Monoclinic Mg2Sn2P3As from first principles

The starting structure is a calculated one from the Open Quantum Materials Database.

How was it computed?
Structure relaxed by HSE06 in our DFT code. Relaxed separately: r2SCAN (our DFT code) and the machine-learned potential PET-MAD-S 1.6.

Computing times, on virtual CPUs of a shared AMD EPYC server
Method | k-points | One run
HSE06 (our DFT code) | 5×5×5 | 2.6 min on 4 CPUs
r2SCAN (our DFT code) | 5×5×5 | 80 s on 1 CPU
mBJ (VASP) | 5×5×5 | not given
HISS (our DFT code) | 3×3×3 | 1.7 min on 1 CPU
PET-MAD-S 1.6 | n/a | under 1 s on 1 CPU
One run is the wall time to compute the 8-atom cell from scratch, at fixed geometry with those k-points, plus any analysis of its bands, orbitals and charges, which differs between methods. Semilocal runs correct the energies, forces and stresses of HISS (our DFT code) for a coarse k-mesh, and a single run's time leaves them out.

The formation energy's elemental references include orthorhombic P.

Where are the atoms?
The crystal is monoclinic (C2). Its primitive cell in POSCAR format:
Mg2Sn2P3As
1.0
2.9631 6.503 0.0034
-2.9631 6.503 0.0034
0 -2.7159 5.3078
Mg P As Sn
2 3 1 2
Direct
0.1298 0.1284 0.8707
0.8716 0.8702 0.1293
0.7541 0.2459 0.5
0.0087 0.4907 0.2569
0.5093 0.9913 0.7431
0.2545 0.7455 0
0.6372 0.6145 0.3794
0.3855 0.3628 0.6206

What does the calculation predict?
Property | Method and value
Band gap (eV) | HSE06 gives 1.89, r2SCAN gives 1.55
Formation energy (eV/atom) | HSE06 gives −0.390, r2SCAN gives −0.415, PET-MAD-S 1.6 gives −0.408
Volume per atom (Å³) | HSE06 gives 25.58, r2SCAN gives 25.64, PET-MAD-S 1.6 gives 25.82
Bulk modulus (GPa) | PET-MAD-S 1.6 gives 57
Harmonic-mean electron mass (m_e) | r2SCAN gives 0.148
Harmonic-mean hole mass (m_e) | r2SCAN gives 0.29

In HSE06 the gap is direct. SOGGA in the program VASP disagrees on the formation energy, giving −0.235 eV/atom. PBEsol+D3(BJ) in the program VASP disagrees on the formation energy, giving −0.250 eV/atom.

What is known of its stability?
At 0 K, HSE06 finds no imaginary vibration at the zone centre.